Relaxed structures: Ge

In pure Ge, one Ge atom in 48 was replaced by C, Mn or Se. All runs used one cell of 48 atoms, in which the atoms and the lattice relaxed.

C substituting for Ge in Ge (P63/mmc), 1 in 48, relaxed in PBEsol:
{"group": "R3", "cell": {"a": 13.74, "c": 19.624}, "sites": [["C", "3a", 0, 0, 0.8545], ["Ge", "3a", 0, 0, 0.1878], ["Ge", "3a", 0, 0, 0.313], ["Ge", "3a", 0, 0, 0.5181], ["Ge", "3a", 0, 0, 0.6422], ["Ge", "3a", 0, 0, 0.9613], ["Ge", "9b", 0.0003, 0.498, 0.8546], ["Ge", "9b", 0.0008, 0.168, 0.3541], ["Ge", "9b", 0.0014, 0.6673, 0.0215], ["Ge", "9b", 0.0023, 0.6676, 0.1464], ["Ge", "9b", 0.003, 0.5012, 0.315], ["Ge", "9b", 0.0039, 0.1726, 0.4787], ["Ge", "9b", 0.0074, 0.5045, 0.5192], ["Ge", "9b", 0.1425, 0.0008, 0.8191], ["Ge", "9b", 0.1619, 0.0009, 0.6922], ["Ge", "9b", 0.1637, 0, 0.0164], ["Ge", "9b", 0.1667, 0.334, 0.9775], ["Ge", "9b", 0.1672, 0.3357, 0.3136], ["Ge", "9b", 0.1672, 0.4976, 0.8096], ["Ge", "9b", 0.1699, 0.8289, 0.5231]]}

Mn substituting for Ge in Ge (P63/mmc), 1 in 48, spin-polarized, relaxed in PBEsol:
{"group": "R3", "cell": {"a": 13.794, "c": 19.848}, "sites": [["Ge", "3a", 0, 0, 0.3109], ["Ge", "3a", 0, 0, 0.5219], ["Ge", "3a", 0, 0, 0.6461], ["Ge", "3a", 0, 0, 0.8543], ["Ge", "3a", 0, 0, 0.9784], ["Ge", "9b", 0.0001, 0.5006, 0.3121], ["Ge", "9b", 0.0002, 0.1596, 0.1437], ["Ge", "9b", 0.0002, 0.6662, 0.8122], ["Ge", "9b", 0.0006, 0.1682, 0.02], ["Ge", "9b", 0.0007, 0.6669, 0.021], ["Ge", "9b", 0.0008, 0.1679, 0.812], ["Ge", "9b", 0.0018, 0.5005, 0.9792], ["Ge", "9b", 0.0038, 0.5014, 0.8549], ["Ge", "9b", 0.1653, 0.0003, 0.3562], ["Ge", "9b", 0.1657, 0.4983, 0.1468], ["Ge", "9b", 0.1662, 0.4991, 0.3543], ["Ge", "9b", 0.1665, 0.8327, 0.5214], ["Ge", "9b", 0.1673, 0.3352, 0.9783], ["Ge", "9b", 0.1681, 0.3368, 0.8538], ["Mn", "3a", 0, 0, 0.1909]]}

Se substituting for Ge in Ge (P63/mmc), 1 in 48, relaxed in PBEsol:
{"group": "R3", "cell": {"a": 13.913, "c": 19.808}, "sites": [["Ge", "3a", 0, 0, 0.1867], ["Ge", "3a", 0, 0, 0.312], ["Ge", "3a", 0, 0, 0.5216], ["Ge", "3a", 0, 0, 0.6469], ["Ge", "3a", 0, 0, 0.9858], ["Ge", "9b", 0, 0.6671, 0.3538], ["Ge", "9b", 0.0001, 0.1664, 0.4791], ["Ge", "9b", 0.0001, 0.5009, 0.3125], ["Ge", "9b", 0.0004, 0.1673, 0.1458], ["Ge", "9b", 0.0004, 0.1781, 0.8102], ["Ge", "9b", 0.0006, 0.1665, 0.3543], ["Ge", "9b", 0.0006, 0.5004, 0.9789], ["Ge", "9b", 0.0011, 0.6676, 0.1455], ["Ge", "9b", 0.002, 0.5023, 0.1879], ["Ge", "9b", 0.1644, 0.4976, 0.6876], ["Ge", "9b", 0.1656, 0.4987, 0.3532], ["Ge", "9b", 0.1662, 0.3338, 0.1875], ["Ge", "9b", 0.1663, 0.8305, 0.8551], ["Ge", "9b", 0.167, 0.3344, 0.9797], ["Se", "3a", 0, 0, 0.8537]]}
